Relaxed structures: Ru3IrCu2Al6

One point defect at a time was put into Ru3IrCu2Al6: Ru-on-Al antisite (site 4 of 6); Ru vacancy (site 1 of 3). The perfect cell has 48 atoms. Its lattice was held, and the atoms relaxed.

Ru3IrCu2Al6 (P4mm), relaxed in r2SCAN:
{"group": "P4mm", "cell": {"a": 2.997, "c": 17.616}, "sites": [["Al", "1b", 0.5, 0.5, 0.0017], ["Al", "1b", 0.5, 0.5, 0.1636], ["Al", "1b", 0.5, 0.5, 0.3326], ["Al", "1b", 0.5, 0.5, 0.4984], ["Al", "1b", 0.5, 0.5, 0.67], ["Al", "1b", 0.5, 0.5, 0.8346], ["Cu", "1a", 0, 0, 0.2503], ["Cu", "1a", 0, 0, 0.4147], ["Ir", "1a", 0, 0, 0.5785], ["Ru", "1a", 0, 0, 0.0883], ["Ru", "1a", 0, 0, 0.7492], ["Ru", "1a", 0, 0, 0.9182]]}

Ru3IrCu2Al6 (P4mm), relaxed in PBEsol:
{"group": "P4mm", "cell": {"a": 2.993, "c": 17.576}, "sites": [["Al", "1b", 0.5, 0.5, 0.0017], ["Al", "1b", 0.5, 0.5, 0.164], ["Al", "1b", 0.5, 0.5, 0.3325], ["Al", "1b", 0.5, 0.5, 0.4981], ["Al", "1b", 0.5, 0.5, 0.6699], ["Al", "1b", 0.5, 0.5, 0.8346], ["Cu", "1a", 0, 0, 0.2502], ["Cu", "1a", 0, 0, 0.4148], ["Ir", "1a", 0, 0, 0.5786], ["Ru", "1a", 0, 0, 0.0881], ["Ru", "1a", 0, 0, 0.7493], ["Ru", "1a", 0, 0, 0.9182]]}

A neutral Ru-on-Al antisite (site 4 of 6) in Ru3IrCu2Al6 (P4mm), 48-atom cell, relaxed in r2SCAN:
{"group": "I4mm", "cell": {"a": 5.995, "c": 35.231}, "sites": [["Al", "2a", 0, 0, 0.0825], ["Al", "2a", 0, 0, 0.1643], ["Al", "2a", 0, 0, 0.3297], ["Al", "2a", 0, 0, 0.4194], ["Al", "2a", 0, 0, 0.499], ["Al", "2a", 0, 0, 0.5823], ["Al", "2a", 0, 0, 0.6656], ["Al", "2a", 0, 0, 0.7467], ["Al", "2a", 0, 0, 0.8372], ["Al", "2a", 0, 0, 0.9173], ["Al", "2a", 0, 0, 0.9994], ["Al", "4b", 0, 0.5, 0.0824], ["Al", "4b", 0, 0.5, 0.1649], ["Al", "4b", 0, 0.5, 0.2513], ["Al", "4b", 0, 0.5, 0.3336], ["Al", "4b", 0, 0.5, 0.4182], ["Al", "4b", 0, 0.5, 0.4991], ["Cu", "8c", 0.227, 0.227, 0.7931], ["Cu", "8c", 0.2391, 0.2391, 0.375], ["Ir", "8c", 0.2457, 0.2457, 0.2097], ["Ru", "2a", 0, 0, 0.2602], ["Ru", "8c", 0.2486, 0.2486, 0.9559], ["Ru", "8c", 0.2491, 0.2491, 0.6249], ["Ru", "8c", 0.2499, 0.2499, 0.5408]]}

A neutral Ru-on-Al antisite (site 4 of 6) in Ru3IrCu2Al6 (P4mm), 48-atom cell, relaxed in PBEsol:
{"group": "I4mm", "cell": {"a": 5.986, "c": 35.151}, "sites": [["Al", "2a", 0, 0, 0.0825], ["Al", "2a", 0, 0, 0.1643], ["Al", "2a", 0, 0, 0.3295], ["Al", "2a", 0, 0, 0.4194], ["Al", "2a", 0, 0, 0.499], ["Al", "2a", 0, 0, 0.5823], ["Al", "2a", 0, 0, 0.6656], ["Al", "2a", 0, 0, 0.7467], ["Al", "2a", 0, 0, 0.8374], ["Al", "2a", 0, 0, 0.917], ["Al", "2a", 0, 0, 0.9995], ["Al", "4b", 0, 0.5, 0.0824], ["Al", "4b", 0, 0.5, 0.165], ["Al", "4b", 0, 0.5, 0.2515], ["Al", "4b", 0, 0.5, 0.3337], ["Al", "4b", 0, 0.5, 0.418], ["Al", "4b", 0, 0.5, 0.4992], ["Cu", "8c", 0.2267, 0.2267, 0.793], ["Cu", "8c", 0.2378, 0.2378, 0.375], ["Ir", "8c", 0.2452, 0.2452, 0.2096], ["Ru", "2a", 0, 0, 0.26], ["Ru", "8c", 0.2484, 0.2484, 0.956], ["Ru", "8c", 0.249, 0.249, 0.6248], ["Ru", "8c", 0.2498, 0.2498, 0.5408]]}

A neutral Ru vacancy (site 1 of 3) in Ru3IrCu2Al6 (P4mm), 48-atom cell, relaxed in r2SCAN:
{"group": "I4mm", "cell": {"a": 5.995, "c": 35.231}, "sites": [["Al", "8c", 0.2486, 0.2486, 0.7494], ["Al", "8c", 0.2492, 0.2492, 0.3324], ["Al", "8c", 0.2498, 0.2498, 0.9146], ["Al", "8c", 0.2498, 0.2498, 0.5838], ["Al", "8c", 0.2499, 0.2499, 0.0006], ["Al", "8c", 0.25, 0.25, 0.1686], ["Cu", "2a", 0, 0, 0.0427], ["Cu", "2a", 0, 0, 0.125], ["Cu", "2a", 0, 0, 0.5426], ["Cu", "2a", 0, 0, 0.625], ["Cu", "4b", 0, 0.5, 0.0426], ["Cu", "4b", 0, 0.5, 0.1252], ["Ir", "2a", 0, 0, 0.4606], ["Ir", "2a", 0, 0, 0.9606], ["Ir", "4b", 0, 0.5, 0.4605], ["Ru", "2a", 0, 0, 0.2068], ["Ru", "2a", 0, 0, 0.3748], ["Ru", "2a", 0, 0, 0.7056], ["Ru", "2a", 0, 0, 0.7911], ["Ru", "2a", 0, 0, 0.8753], ["Ru", "4b", 0, 0.5, 0.2066], ["Ru", "4b", 0, 0.5, 0.2908], ["Ru", "4b", 0, 0.5, 0.3746]]}

A neutral Ru vacancy (site 1 of 3) in Ru3IrCu2Al6 (P4mm), 48-atom cell, relaxed in PBEsol:
{"group": "I4mm", "cell": {"a": 5.986, "c": 35.151}, "sites": [["Al", "8c", 0.2472, 0.2472, 0.3321], ["Al", "8c", 0.2494, 0.2494, 0.2496], ["Al", "8c", 0.2495, 0.2495, 0.9147], ["Al", "8c", 0.2496, 0.2496, 0.6685], ["Al", "8c", 0.2499, 0.2499, 0.5838], ["Al", "8c", 0.2499, 0.2499, 0.0007], ["Cu", "2a", 0, 0, 0.0426], ["Cu", "2a", 0, 0, 0.1251], ["Cu", "2a", 0, 0, 0.5425], ["Cu", "2a", 0, 0, 0.6251], ["Cu", "4b", 0, 0.5, 0.0426], ["Cu", "4b", 0, 0.5, 0.1253], ["Ir", "2a", 0, 0, 0.4606], ["Ir", "2a", 0, 0, 0.9605], ["Ir", "4b", 0, 0.5, 0.4604], ["Ru", "2a", 0, 0, 0.2065], ["Ru", "2a", 0, 0, 0.3751], ["Ru", "2a", 0, 0, 0.7061], ["Ru", "2a", 0, 0, 0.7912], ["Ru", "2a", 0, 0, 0.8748], ["Ru", "4b", 0, 0.5, 0.2068], ["Ru", "4b", 0, 0.5, 0.2908], ["Ru", "4b", 0, 0.5, 0.3744]]}
